TiIr2Al (P4/mmm)

This crystal was derived from TiCo2Al (P4/mmm; itself made from TiCo3 by substitution) by replacing Co by Ir.

VASP relaxed the cell in PBE, with PBE PAW potentials (Al, Ti_sv, Ir), a 500 eV cutoff, Gaussian smearing of 0.1 eV. A copy was also relaxed with the machine-learned potential MACE-MPA-0 and r2SCAN (our DFT code).

Computing times, on virtual CPUs of a shared Intel Xeon (Granite Rapids) server
Method | k-points | One run
PBE (VASP) | 9×9×12 | not given
r2SCAN (our DFT code) | 9×9×12 | 16 s on 1 CPU
MACE-MPA-0 | n/a | under 1 s on 1 CPU
One run is the wall time to compute the 4-atom cell from scratch, at fixed geometry with those k-points, plus any analysis of its bands, orbitals and charges, which differs between methods.

The density of states is a broadened average over interpolated bands, and can be 20% or more from the value at the Fermi level itself. The Fermi velocity is from interpolated bands, which at times puts it 10 to 20% too low.

Property | Method and value
Formation energy (eV/atom) | PBE gives −0.912, MACE-MPA-0 gives −0.908
Volume per atom (Å³) | PBE gives 14.53, MACE-MPA-0 gives 14.50, r2SCAN gives 14.27
Bulk modulus (GPa) | PBE gives 229, MACE-MPA-0 gives 261, r2SCAN gives 248
Density of states at E_F (states/eV per atom) | PBE gives 0.40, r2SCAN gives 0.35
Shear modulus (GPa) | PBE gives 107, MACE-MPA-0 gives 95, r2SCAN gives 120
Debye temperature from elasticity (K) | PBE gives 388, MACE-MPA-0 gives 368, r2SCAN gives 410
Highest phonon at Γ (cm⁻¹) | PBE gives 315, MACE-MPA-0 gives 293
Mean Fermi velocity (10⁵ m/s) | PBE gives 5.0, r2SCAN gives 5.5

It has no band gap in PBE, and the states at the Fermi level are mainly Ti d and Ir d.

At 0 K, PBE finds no imaginary vibration at the zone centre, though MACE-MPA-0 finds it unstable, with imaginary vibration in a supercell of 64 atoms (down to 45i cm⁻¹).

data_TiIr2Al
_symmetry_space_group_name_H-M 'P4/mmm'
_symmetry_Int_Tables_number 123
_cell_length_a 4.128
_cell_length_b 4.128
_cell_length_c 3.412
_cell_angle_alpha 90
_cell_angle_beta 90
_cell_angle_gamma 90
loop_
_atom_site_label
_atom_site_fract_x
_atom_site_fract_y
_atom_site_fract_z
Al1 0.5 0.5 0
Ti1 0 0 0
Ir1 0 0.5 0.5